La4Ir3Cu (Pmm2)

The starting structure is a calculated one from the Alexandria database (agm006105220).

VASP relaxed the cell in r2SCAN, with PBE PAW potentials (Cu, La, Ir), a 500 eV cutoff, Gaussian smearing of 0.1 eV. A copy was also relaxed with PBEsol (VASP) and the machine-learned potential PET-OMat-S.

Computing times, on virtual CPUs of a shared Intel Xeon server
Method | k-points | One run
r2SCAN (VASP) | 10×9×4 | not given
r2SCAN (GPAW) | 10×9×4 | 51 min on 8 CPUs
PBEsol (VASP) | 10×9×4 | not given
OFR2 (VASP) | 10×9×4 | not given
PET-OMat-S | n/a | under 1 s on 1 CPU
One run is the wall time to compute the 8-atom cell from scratch, at fixed geometry with those k-points, plus any analysis of its bands, orbitals and charges, which differs between methods.

The density of states is a broadened average over interpolated bands, and can be 20% or more from the value at the Fermi level itself.

The crystal is orthorhombic (Pmm2). Its primitive cell in extended XYZ format, in Å:
8
Lattice="4.0153 0 0 0 4.3608 0 0 0 11.0638" pbc="T T T"
Cu 2.008 2.18 0.777
La 0 0 11.058
La 0 2.18 3.128
La 2.008 0 5.531
La 2.008 2.18 8.487
Ir 0 0 8.134
Ir 0 2.18 6.042
Ir 2.008 0 2.304

Property | r2SCAN | PBEsol | PET-OMat-S
Formation energy (eV/atom) | −0.682 | −0.543 | −0.609
Volume per atom (Å³) | 24.22 | 23.26 | 24.45
Bulk modulus (GPa) | n/a | n/a | 77
Density of states at E_F (states/eV per atom) | 0.56 | 0.57 | n/a

It has no band gap in r2SCAN.

At 0 K, PET-OMat-S finds no imaginary vibration in a supercell of 32 atoms.